Relaxed structures: Sr4As2O

In Sr4As2O, one Sr atom in 20 (10-fold site) was replaced by Ca, Ba or La. All runs used one cell of 35 atoms, in which the atoms and the lattice relaxed.

Sr4As2O (I4/mmm), relaxed in PBEsol (Quantum ESPRESSO):
{"group": "I4/mmm", "cell": {"a": 4.805, "c": 16.195}, "sites": [["As", "4e", 0, 0, 0.1359], ["O", "2b", 0, 0, 0.5], ["Sr", "4c", 0, 0.5, 0], ["Sr", "4e", 0, 0, 0.3268]]}

Ca substituting for Sr (10-fold site) in Sr4As2O (I4/mmm), 1 in 20, relaxed in PBEsol (Quantum ESPRESSO):
{"group": "I4", "cell": {"a": 10.72, "c": 16.187}, "sites": [["As", "2a", 0, 0, 0.6588], ["As", "2a", 0, 0, 0.9324], ["As", "8c", 0.0993, 0.2964, 0.1638], ["As", "8c", 0.1003, 0.3017, 0.4356], ["Ca", "2a", 0, 0, 0.4686], ["O", "2a", 0, 0, 0.3254], ["O", "8c", 0.1006, 0.3003, 0.8047], ["Sr", "2a", 0, 0, 0.1179], ["Sr", "4b", 0, 0.5, 0.2969], ["Sr", "8c", 0.0985, 0.3032, 0.9711], ["Sr", "8c", 0.0992, 0.8009, 0.3024], ["Sr", "8c", 0.1002, 0.7995, 0.7996], ["Sr", "8c", 0.1029, 0.2962, 0.6237]]}

Ba substituting for Sr (10-fold site) in Sr4As2O (I4/mmm), 1 in 20, relaxed in PBEsol (Quantum ESPRESSO):
{"group": "I4", "cell": {"a": 10.747, "c": 16.329}, "sites": [["As", "2a", 0, 0, 0.6699], ["As", "2a", 0, 0, 0.9368], ["As", "8c", 0.1, 0.3008, 0.1647], ["As", "8c", 0.1013, 0.3028, 0.4362], ["Ba", "2a", 0, 0, 0.4793], ["O", "2a", 0, 0, 0.2867], ["O", "8c", 0.1007, 0.3004, 0.7915], ["Sr", "2a", 0, 0, 0.1294], ["Sr", "4b", 0, 0.5, 0.3016], ["Sr", "8c", 0.0996, 0.8001, 0.7998], ["Sr", "8c", 0.0997, 0.2982, 0.9768], ["Sr", "8c", 0.1002, 0.3037, 0.6301], ["Sr", "8c", 0.1003, 0.8002, 0.2994]]}

La substituting for Sr (10-fold site) in Sr4As2O (I4/mmm), 1 in 20, relaxed in PBEsol (Quantum ESPRESSO):
{"group": "I4", "cell": {"a": 10.71, "c": 16.332}, "sites": [["As", "2a", 0, 0, 0.6606], ["As", "2a", 0, 0, 0.9312], ["As", "8c", 0.0977, 0.2941, 0.4357], ["As", "8c", 0.0985, 0.2983, 0.1634], ["La", "2a", 0, 0, 0.4706], ["O", "2a", 0, 0, 0.3296], ["O", "8c", 0.1012, 0.3005, 0.8086], ["Sr", "2a", 0, 0, 0.1128], ["Sr", "4b", 0, 0.5, 0.3008], ["Sr", "8c", 0.0996, 0.7996, 0.7995], ["Sr", "8c", 0.1004, 0.8002, 0.298], ["Sr", "8c", 0.101, 0.3032, 0.6224], ["Sr", "8c", 0.1044, 0.3018, 0.9708]]}
